Relaxed structures: Mg2ScCu

The amount of Zn in Mg2ScCu was varied, by putting it in place of one Mg atom (4-fold site) in cells of 40, 16 and 8 atoms. In each cell the atoms and the lattice relaxed.

Mg2ScCu (P4mm), relaxed in PBEsol (our DFT code):
{"group": "P4mm", "cell": {"a": 3.144, "c": 7.796}, "sites": [["Cu", "1b", 0.5, 0.5, 0.2048], ["Mg", "1a", 0, 0, 0.4074], ["Mg", "1b", 0.5, 0.5, 0.6996], ["Sc", "1a", 0, 0, 0.0014]]}

Mg2ScCu (P4mm), relaxed in rSCAN (VASP):
{"group": "P4mm", "cell": {"a": 3.153, "c": 7.836}, "sites": [["Cu", "1b", 0.5, 0.5, 0.208], ["Mg", "1a", 0, 0, 0.4078], ["Mg", "1b", 0.5, 0.5, 0.6969], ["Sc", "1a", 0, 0, 0.0005]]}

Mg2ScCu (P4mm), relaxed in HSE06 (our DFT code):
{"group": "P4mm", "cell": {"a": 3.186, "c": 7.848}, "sites": [["Cu", "1b", 0.5, 0.5, 0.2084], ["Mg", "1a", 0, 0, 0.4084], ["Mg", "1b", 0.5, 0.5, 0.6973], ["Sc", "1a", 0, 0, 0.9991]]}

Zn substituting for Mg (4-fold site) in Mg2ScCu (P4mm), 5% Zn, relaxed in r2SCAN (our DFT code):
{"group": "I4", "cell": {"a": 9.947, "c": 15.615}, "sites": [["Cu", "4b", 0, 0.5, 0.3956], ["Cu", "8c", 0.0958, 0.1912, 0.894], ["Cu", "8c", 0.0985, 0.2013, 0.3953], ["Mg", "2a", 0, 0, 0.2946], ["Mg", "4b", 0, 0.5, 0.1524], ["Mg", "8c", 0.0971, 0.1961, 0.654], ["Mg", "8c", 0.0989, 0.7029, 0.7959], ["Mg", "8c", 0.1011, 0.6994, 0.296], ["Mg", "8c", 0.1017, 0.2008, 0.1525], ["Sc", "2a", 0, 0, 0.0016], ["Sc", "2a", 0, 0, 0.4978], ["Sc", "8c", 0.1003, 0.6982, 0.0003], ["Sc", "8c", 0.1029, 0.6997, 0.4989], ["Zn", "2a", 0, 0, 0.7967]]}

Zn substituting for Mg (4-fold site) in Mg2ScCu (P4mm), 5% Zn, relaxed in PBEsol (our DFT code):
{"group": "I4", "cell": {"a": 9.888, "c": 15.565}, "sites": [["Cu", "4b", 0, 0.5, 0.3969], ["Cu", "8c", 0.0961, 0.1917, 0.8957], ["Cu", "8c", 0.0987, 0.2016, 0.3965], ["Mg", "2a", 0, 0, 0.2948], ["Mg", "4b", 0, 0.5, 0.1509], ["Mg", "8c", 0.097, 0.1961, 0.6523], ["Mg", "8c", 0.0986, 0.7036, 0.796], ["Mg", "8c", 0.1011, 0.6993, 0.2962], ["Mg", "8c", 0.1018, 0.2009, 0.151], ["Sc", "2a", 0, 0, 0.0018], ["Sc", "2a", 0, 0, 0.4974], ["Sc", "8c", 0.1002, 0.6982, 0.0002], ["Sc", "8c", 0.1029, 0.6998, 0.4987], ["Zn", "2a", 0, 0, 0.7981]]}

Zn substituting for Mg (4-fold site) in Mg2ScCu (P4mm), 5% Zn, relaxed in HSE06 (our DFT code):
{"group": "I4", "cell": {"a": 10.018, "c": 15.673}, "sites": [["Cu", "4b", 0, 0.5, 0.395], ["Cu", "8c", 0.0971, 0.1936, 0.894], ["Cu", "8c", 0.0991, 0.2014, 0.3947], ["Mg", "2a", 0, 0, 0.2945], ["Mg", "4b", 0, 0.5, 0.1521], ["Mg", "8c", 0.0975, 0.1965, 0.6533], ["Mg", "8c", 0.0987, 0.703, 0.7956], ["Mg", "8c", 0.1007, 0.6996, 0.2955], ["Mg", "8c", 0.1015, 0.2006, 0.152], ["Sc", "2a", 0, 0, 0.0017], ["Sc", "2a", 0, 0, 0.499], ["Sc", "8c", 0.1003, 0.6982, 0.0016], ["Sc", "8c", 0.1023, 0.6998, 0.5002], ["Zn", "2a", 0, 0, 0.7967]]}

Zn substituting for Mg (4-fold site) in Mg2ScCu (P4mm), 12.5% Zn, relaxed in r2SCAN (our DFT code):
{"group": "I4mm", "cell": {"a": 6.292, "c": 15.337}, "sites": [["Cu", "8c", 0.2362, 0.2362, 0.1077], ["Mg", "2a", 0, 0, 0.7041], ["Mg", "4b", 0, 0.5, 0.2044], ["Mg", "8c", 0.2439, 0.2439, 0.3441], ["Sc", "2a", 0, 0, 0.5067], ["Sc", "2a", 0, 0, 0.9959], ["Sc", "4b", 0, 0.5, 0.4991], ["Zn", "2a", 0, 0, 0.2052]]}

Zn substituting for Mg (4-fold site) in Mg2ScCu (P4mm), 12.5% Zn, relaxed in PBEsol (our DFT code):
{"group": "I4mm", "cell": {"a": 6.247, "c": 15.319}, "sites": [["Cu", "8c", 0.2364, 0.2364, 0.1062], ["Mg", "2a", 0, 0, 0.7038], ["Mg", "4b", 0, 0.5, 0.2044], ["Mg", "8c", 0.2439, 0.2439, 0.3458], ["Sc", "2a", 0, 0, 0.5072], ["Sc", "2a", 0, 0, 0.9954], ["Sc", "4b", 0, 0.5, 0.4992], ["Zn", "2a", 0, 0, 0.2047]]}

Zn substituting for Mg (4-fold site) in Mg2ScCu (P4mm), 12.5% Zn, relaxed in HSE06 (our DFT code):
{"group": "I4mm", "cell": {"a": 6.34, "c": 15.419}, "sites": [["Cu", "8c", 0.2399, 0.2399, 0.1077], ["Mg", "2a", 0, 0, 0.7047], ["Mg", "4b", 0, 0.5, 0.2047], ["Mg", "8c", 0.2446, 0.2446, 0.345], ["Sc", "2a", 0, 0, 0.5048], ["Sc", "2a", 0, 0, 0.9964], ["Sc", "4b", 0, 0.5, 0.4979], ["Zn", "2a", 0, 0, 0.2045]]}

Zn substituting for Mg (4-fold site) in Mg2ScCu (P4mm), 25% Zn, relaxed in r2SCAN (our DFT code):
8
Lattice="-3.1167 3.1167 0 -3.1167 -3.1167 0 3.1167 0 7.5702" pbc="T T T"
Sc 0 0 0.049
Cu -1.558 -1.558 1.682
Cu -1.558 1.558 1.682
Mg -3.117 0 3.101
Zn 0 0 3.093
Mg -1.558 -1.558 5.156
Mg -1.558 1.558 5.156
Sc 0 0 7.533

Zn substituting for Mg (4-fold site) in Mg2ScCu (P4mm), 25% Zn, relaxed in PBEsol (our DFT code):
8
Lattice="-3.0964 3.0964 0 -3.0964 -3.0964 0 3.0964 0 7.5478" pbc="T T T"
Sc 0 0 0.047
Cu -1.548 -1.548 1.656
Cu -1.548 1.548 1.656
Mg -3.096 0 3.097
Zn 0 0 3.071
Mg -1.548 -1.548 5.165
Mg -1.548 1.548 5.165
Sc 0 0 7.514

Zn substituting for Mg (4-fold site) in Mg2ScCu (P4mm), 25% Zn, relaxed in rSCAN (VASP):
8
Lattice="-3.1143 3.1143 0 -3.1143 -3.1143 0 3.1143 0 7.5588" pbc="T T T"
Sc 0 0 0.045
Cu -1.557 -1.557 1.683
Cu -1.557 1.557 1.683
Mg -3.114 0 3.094
Zn 0 0 3.098
Mg -1.557 -1.557 5.147
Mg -1.557 1.557 5.147
Sc 0 0 7.513

Zn substituting for Mg (4-fold site) in Mg2ScCu (P4mm), 25% Zn, relaxed in HSE06 (our DFT code):
8
Lattice="-3.1428 3.1428 0 -3.1428 -3.1428 0 3.1428 0 7.6222" pbc="T T T"
Sc 0 0 0.032
Cu -1.571 -1.571 1.688
Cu -1.571 1.571 1.688
Mg -3.143 0 3.124
Zn 0 0 3.12
Mg -1.571 -1.571 5.21
Mg -1.571 1.571 5.21
Sc 0 0 7.57
